Relaxed structures: Mn3SnC

In Mn3SnC, every Mn atom was replaced by Fe, Ru or Re. Each began in the structure of Mn3SnC, and the atoms and the lattice relaxed within its symmetry.

Mn3SnC (Pm-3m), spin-polarized, relaxed in PBEsol (GPAW):
{"group": "Pm-3m", "cell": {"a": 3.85}, "sites": [["C", "1b", 0.5, 0.5, 0.5], ["Mn", "3c", 0, 0.5, 0.5], ["Sn", "1a", 0, 0, 0]]}

Fe3SnC (Pm-3m), relaxed in PBEsol (GPAW):
{"group": "Pm-3m", "cell": {"a": 3.798}, "sites": [["C", "1b", 0.5, 0.5, 0.5], ["Fe", "3c", 0, 0.5, 0.5], ["Sn", "1a", 0, 0, 0]]}

Ru3SnC (Pm-3m), relaxed in PBEsol (GPAW):
{"group": "Pm-3m", "cell": {"a": 4.046}, "sites": [["C", "1b", 0.5, 0.5, 0.5], ["Ru", "3c", 0, 0.5, 0.5], ["Sn", "1a", 0, 0, 0]]}

Ru3SnC (Pm-3m), held on the lattice of Mn3SnC, relaxed in PBEsol (GPAW):
{"group": "Pm-3m", "cell": {"a": 3.85}, "sites": [["C", "1b", 0.5, 0.5, 0.5], ["Ru", "3c", 0, 0.5, 0.5], ["Sn", "1a", 0, 0, 0]]}
